Relaxed structures: Nb7Ru

One point defect at a time was put into Nb7Ru: Nb vacancy (site 1 of 3); Nb vacancy (site 3 of 3); Ru vacancy. The perfect cell has 32 atoms. Its lattice was held, and the atoms relaxed.

A neutral Nb vacancy (site 1 of 3) in Nb7Ru (I4/mmm), 32-atom cell, relaxed in r2SCAN:
{"group": "I4/mmm", "cell": {"a": 6.51, "c": 26.157}, "sites": [["Nb", "2b", 0, 0, 0.5], ["Nb", "4d", 0, 0.5, 0.25], ["Nb", "4e", 0, 0, 0.124], ["Nb", "4e", 0, 0, 0.3762], ["Nb", "8g", 0, 0.5, 0.125], ["Nb", "16m", 0.246, 0.246, 0.0596], ["Nb", "16m", 0.25, 0.25, 0.1881], ["Ru", "4c", 0, 0.5, 0], ["Ru", "4e", 0, 0, 0.2497]]}

A neutral Nb vacancy (site 1 of 3) in Nb7Ru (I4/mmm), 32-atom cell, relaxed in PBEsol:
{"group": "I4/mmm", "cell": {"a": 6.459, "c": 25.9}, "sites": [["Nb", "2b", 0, 0, 0.5], ["Nb", "4d", 0, 0.5, 0.25], ["Nb", "4e", 0, 0, 0.1238], ["Nb", "4e", 0, 0, 0.376], ["Nb", "8g", 0, 0.5, 0.1247], ["Nb", "16m", 0.2465, 0.2465, 0.0598], ["Nb", "16m", 0.2498, 0.2498, 0.1879], ["Ru", "4c", 0, 0.5, 0], ["Ru", "4e", 0, 0, 0.2496]]}

A neutral Nb vacancy (site 3 of 3) in Nb7Ru (I4/mmm), 32-atom cell, relaxed in r2SCAN (doubtful: the result may have an error that comes from the set-up or the analysis):
31
Lattice="-4.6034 4.6034 0 -4.6034 -4.6034 0 0 4.6034 13.0783" pbc="T T T"
Nb -4.603 -2.302 1.601
Nb -6.905 0 1.613
Nb -2.302 0 1.598
Nb -4.603 2.302 1.601
Nb -4.614 0 3.241
Nb -4.592 4.603 3.241
Nb -6.905 2.31 3.335
Nb -2.302 2.293 3.335
Nb -2.302 0 4.941
Nb -4.603 -2.302 4.963
Nb -6.905 0 4.976
Nb -4.603 2.302 4.963
Ru -4.703 0 6.492
Ru -4.504 4.603 6.492
Nb -2.302 2.148 6.629
Nb -6.905 2.455 6.629
Nb -4.603 2.302 8.12
Nb -4.603 6.905 8.12
Nb -2.302 4.603 8.157
Nb -4.523 0 9.774
Nb -6.905 2.277 9.757
Nb -2.302 2.326 9.757
Nb -4.684 4.603 9.774
Nb -4.603 2.302 11.436
Nb -4.603 6.905 11.436
Nb -6.905 4.603 11.524
Nb -2.302 4.603 11.493
Ru -2.302 2.314 13.073
Nb -9.199 4.603 13.062
Nb -4.611 4.603 13.062
Ru -2.302 6.893 13.073

A neutral Nb vacancy (site 3 of 3) in Nb7Ru (I4/mmm), 32-atom cell, relaxed in PBEsol (doubtful: the result may have an error that comes from the set-up or the analysis):
31
Lattice="-4.5674 4.5674 0 -4.5674 -4.5674 0 0 4.5674 12.9498" pbc="T T T"
Nb -4.567 -2.284 1.589
Nb -6.851 0 1.597
Nb -2.284 0 1.594
Nb -4.567 2.284 1.589
Nb -4.573 0 3.217
Nb -4.561 4.567 3.217
Nb -6.851 2.287 3.297
Nb -2.284 2.28 3.297
Nb -4.567 -2.284 4.909
Nb -6.851 0 4.922
Nb -2.284 0 4.898
Nb -4.567 2.284 4.909
Ru -4.652 0 6.434
Ru -4.483 4.567 6.434
Nb -2.284 2.143 6.559
Nb -6.851 2.424 6.559
Nb -4.567 2.284 8.045
Nb -4.567 6.851 8.045
Nb -2.284 4.567 8.078
Nb -4.489 0 9.669
Nb -6.851 2.254 9.668
Nb -2.284 2.313 9.668
Nb -4.645 4.567 9.669
Nb -4.567 2.284 11.323
Nb -4.567 6.851 11.323
Nb -6.851 4.567 11.395
Nb -2.284 4.567 11.371
Nb -4.561 0 12.932
Ru -2.284 2.292 12.947
Nb -4.573 4.567 12.932
Ru -2.284 6.843 12.947

A neutral Ru vacancy in Nb7Ru (I4/mmm), 32-atom cell, relaxed in r2SCAN:
{"group": "I4/mmm", "cell": {"a": 6.51, "c": 26.157}, "sites": [["Nb", "4c", 0, 0.5, 0], ["Nb", "4e", 0, 0, 0.128], ["Nb", "4e", 0, 0, 0.25], ["Nb", "4e", 0, 0, 0.373], ["Nb", "8g", 0, 0.5, 0.1228], ["Nb", "16m", 0.2496, 0.2496, 0.3114], ["Nb", "16m", 0.2496, 0.2496, 0.4391], ["Ru", "2b", 0, 0, 0.5], ["Ru", "4d", 0, 0.5, 0.25]]}

A neutral Ru vacancy in Nb7Ru (I4/mmm), 32-atom cell, relaxed in PBEsol:
{"group": "I4/mmm", "cell": {"a": 6.459, "c": 25.9}, "sites": [["Nb", "4c", 0, 0.5, 0], ["Nb", "4e", 0, 0, 0.1274], ["Nb", "4e", 0, 0, 0.2499], ["Nb", "4e", 0, 0, 0.3737], ["Nb", "8g", 0, 0.5, 0.1231], ["Nb", "16m", 0.2496, 0.2496, 0.3116], ["Nb", "16m", 0.2498, 0.2498, 0.439], ["Ru", "2b", 0, 0, 0.5], ["Ru", "4d", 0, 0.5, 0.25]]}
